Crystal record: K2AgNiF6 (Fm-3m)

The starting structure is that of K2NaAlF6 (Fm-3m), with Al replaced by Ni, and Na replaced by Ag.

VASP relaxed the atoms and the lattice in PBE+U, with PBE PAW potentials (F, K_sv, Ni_pv, Ag), a 520 eV cutoff, Gaussian smearing of 0.05 eV, U = 6.2 eV on Ni d and 5×5×5 k-points along the computed cell's own vectors. r2SCAN was run once at that geometry, with no U, from the same starting spins. The spins are collinear and spin–orbit coupling is left out, so no moment has an orbital part. An atom's moment is the part within a sphere round it, so the atoms' moments needn't add up to the cell's. In a test, such moments on V to Ni lay typically 0.2 to 0.4 μB from measured ordered moments. In a test, a search of spin orders like the one below ended with antiparallel spins for three in four known antiferromagnets, and with parallel ones for seven in eight ferromagnets.

Computing times, on virtual CPUs of a shared server
Method | k-points | Work | Runs | Total CPU time
PBE+U (VASP) | 5×5×5 | 1 cell of 10 atoms, relaxed | 14 | 5.9 h
r2SCAN (VASP) | 5×5×5 | 1 cell of 10 atoms, fixed geometry | 1 | 12 min
A total includes any relaxation, mostly from another method's geometry, and further runs for band edges, spin states, other properties or references, whose cells and meshes can differ.

In a metal, r2SCAN tends to overstate moments. The PBE+U formation energy is against the pure elements, each relaxed by the same method but with no U on Ni. It includes the fitted corrections of Wang et al. (2021) that the Materials Project uses: −0.462 eV for each F and −2.541 eV for each Ni. In a test on known compounds, such values lay typically 0.05 eV per atom from measured enthalpies, and over 0.18 in one case of ten. It doesn't show whether the crystal is stable against other compounds.

The crystal is cubic (Fm-3m). Its 10-atom cell in POSCAR format:
K2AgNiF6
1.0
0 4.2309 4.2309
4.2309 0 4.2309
4.2309 4.2309 0
F K Ni Ag
6 2 1 1
Direct
0.7643 0.2357 0.2357
0.2357 0.2357 0.7643
0.2357 0.7643 0.7643
0.2357 0.7643 0.2357
0.7643 0.2357 0.7643
0.7643 0.7643 0.2357
0.75 0.75 0.75
0.25 0.25 0.25
0 0 0
0.5 0.5 0.5

Spin moments in μB, in the same order of atoms:
PBE+U: −0.05 −0.05 −0.05 −0.05 −0.05 −0.05 0.00 0.00 1.74 −0.47
r2SCAN: −0.02 −0.02 −0.02 −0.02 −0.02 −0.02 0.00 0.00 1.50 −0.39

Property | Method and value
Net spin moment of the 10-atom cell | PBE+U gives 1.00 μB, r2SCAN gives 1.00 μB
Formation energy | PBE+U gives −2.380 eV/atom
Volume | PBE+U gives 15.15 Å³ per atom

In PBE+U the state given has antiparallel spins that don't cancel, and no gap or one of under 0.1 eV. Its spins started with sizes of 1 μB on Ni. The crystal was first relaxed from a start with parallel spins, and two other patterns of signs were then tried at that geometry. The first state is the one given. The nearest other had antiparallel spins that cancel, and lay 103 meV per atom of Ni above it. An order that wasn't tried may lie lower. The relaxation kept the symmetry of the atoms and their starting spins. Any distortions of under 0.02 Å were then averaged out.